Tetragonal MnRhAu from first principles

This crystal was built from FeRhPd (P4/nmm) by replacing Pd by Au, then replacing Fe by Mn.

VASP relaxed the cell in PBEsol, with PBE PAW potentials (Mn_pv, Rh_pv, Au), a 500 eV cutoff, Gaussian smearing of 0.1 eV. That geometry also served for rMS-RPBEl (VASP). A copy was also relaxed with the machine-learned potential MACE-MPA-0.

Computing times, on virtual CPUs of a shared AMD EPYC server
Method | k-points | One run
PBEsol (VASP) | 13×13×3 | not given
rMS-RPBEl (VASP) | 13×13×3 | not given
r2SCAN (VASP) | 13×13×3 | not given
MACE-MPA-0 | n/a | under 1 s on 1 CPU
PBEsol+DMFT (w2dynamics) | 16×16×4 | 9.4 min on 8 CPUs
One run is the wall time to compute the 6-atom cell from scratch, at fixed geometry with those k-points, plus any analysis of its bands, orbitals and charges, which differs between methods. DMFT's k-points and times are for primitive cells, which can have fewer atoms, and one run covers its bands and all the iterations of its loop.

The formation energy's elemental references include antiferromagnetic fcc Mn. The anisotropy is the energy with the spins across an axis, as a mean over such directions, less that with them along it. Here that axis is the crystal's main axis of symmetry. It is the spin-orbit part alone, with no dipolar or shape energy, for a perfectly ordered crystal at 0 K, from the magnetic force theorem on a finer k-mesh than the one listed (in the first method, 23×23×6). In tests on 17 metals, PBEsol gave the measured sign for 16, but came within a factor of two for only 10. rMS-RPBEl is a regularised meta-GGA “made simple”, meant for molecules on metals. The spins were started parallel, and another order may lie lower.

The crystal is tetragonal (P4/nmm). Its primitive cell in extended XYZ format, in Å:
6
Lattice="2.8142 0 0 0 2.8142 0 0 0 11.1136" pbc="T T T"
Mn 1.407 0 2.564
Mn 0 1.407 8.55
Rh 1.407 0 10.194
Rh 0 1.407 0.919
Au 1.407 0 6.654
Au 0 1.407 4.46

At 0 K, MACE-MPA-0 finds no imaginary vibration in a supercell of 24 atoms.

Property | PBEsol | MACE-MPA-0 | rMS-RPBEl
Formation energy (eV/atom) | 0.013 | −0.065 | n/a
Spin moment per atom (μB) | 1.23 | n/a | 1.30
Volume per atom (Å³) | 14.67 | 15.83 | n/a
Magnetocrystalline anisotropy (positive for an easy axis), in meV/atom | 0.197 | n/a | n/a

It has no band gap in PBEsol, and the states at the Fermi level are mainly Rh d and Mn d. r2SCAN in the program VASP disagrees on the formation energy, giving −0.229 eV/atom. Dynamical mean-field theory (PBEsol+DMFT in w2dynamics; U = 6 eV and J = 0.76 eV on Mn d; U = 4.5 eV and J = 0.67 eV on Rh d) describes the paramagnet at 600 K. Such results depend on U and J. The paramagnet is a bad metal, in which d electrons of Mn scatter too strongly to form quasiparticles, so it has no mass enhancement. It has unscreened d moments of up to 3.7 μB.